Na3Eu3GaAs4 (P63mc)

The starting structure is that of Na3Sr3GaAs4 (P63mc), with Sr replaced by Eu.

Method
VASP relaxed the atoms and the lattice in PBE+U, with PBE PAW potentials (Na_pv, Ga_d, As, Eu), a 520 eV cutoff, Gaussian smearing of 0.1 eV, U = 6 eV on Eu f and 3×3×4 k-points along the computed cell's own vectors. The spins are collinear and spin–orbit coupling is left out, so no moment has an orbital part. An atom's moment is the part within a sphere round it, so the atoms' moments needn't add up to the cell's. In a test, a search of spin orders like the one below ended with antiparallel spins for three in four known antiferromagnets, and with parallel ones for seven in eight ferromagnets.

Computing times, on virtual CPUs of a shared server
Method | k-points | Work | Runs | Total CPU time
PBE+U (VASP) | 3×3×4 | 1 cell of 22 atoms, relaxed | 6 | 24 h
A total includes any relaxation, mostly from another method's geometry, and further runs for band edges, spin states, other properties or references, whose cells and meshes can differ.

The PBE+U formation energy is against the pure elements, each relaxed by the same method, and has no fitted corrections. In a test on known compounds, such values lay typically 0.05 eV per atom from measured enthalpies, and over 0.18 in one case of ten. It doesn't show whether the crystal is stable against other compounds.

Structure
The crystal is hexagonal (P63mc). Its 22-atom cell in fractional coordinates:
a, b, c = 9.654, 9.654, 7.498 Å; α, β, γ = 90°, 90°, 120°
Na 0.8629 0.7258 0.6718
Na 0.1371 0.8629 0.1718
Na 0.7258 0.8629 0.1718
Na 0.8629 0.1371 0.6718
Na 0.1371 0.2742 0.1718
Na 0.2742 0.1371 0.6718
Ga 0.3333 0.6667 0.8722
Ga 0.6667 0.3333 0.3722
As 0.1889 0.3777 0.7755
As 0.3777 0.1889 0.2755
As 0.6223 0.8111 0.7755
As 0.3333 0.6667 0.2213
As 0.8111 0.1889 0.2755
As 0.6667 0.3333 0.7213
As 0.8111 0.6223 0.2755
As 0.1889 0.8111 0.7755
Eu 0.4782 0.5218 0.4986
Eu 0.0436 0.5218 0.4986
Eu 0.9564 0.4782 0.9986
Eu 0.5218 0.4782 0.9986
Eu 0.4782 0.9564 0.4986
Eu 0.5218 0.0436 0.9986

Spin moments in μB, in the same order of atoms:
PBE+U: 0.00 0.00 0.00 0.00 0.00 0.00 0.00 0.00 −0.03 0.00 0.00 −0.02 0.00 −0.02 −0.03 0.00 6.74 6.74 6.74 6.74 −6.75 −6.75

Results
Property | Method and value
Net spin moment of the 22-atom cell | PBE+U gives 14.00 μB
Formation energy | PBE+U gives −0.826 eV/atom
Volume | PBE+U gives 27.50 Å³ per atom

In PBE+U the state given has antiparallel spins that don't cancel, and a gap at the computed k-points. Its spins started with sizes of 7 μB on Eu. The crystal was first relaxed from a start with parallel spins, and two other patterns of signs were then tried at that geometry. The lower lay 1 meV per atom of Eu below the first state, so it was relaxed in its turn and is the one given. The first had parallel spins, with a net moment of 42.00 μB for this cell. So small a difference leaves the true order open. The relaxation kept the symmetry of the atoms and their starting spins. Any distortions of under 0.02 Å were then averaged out.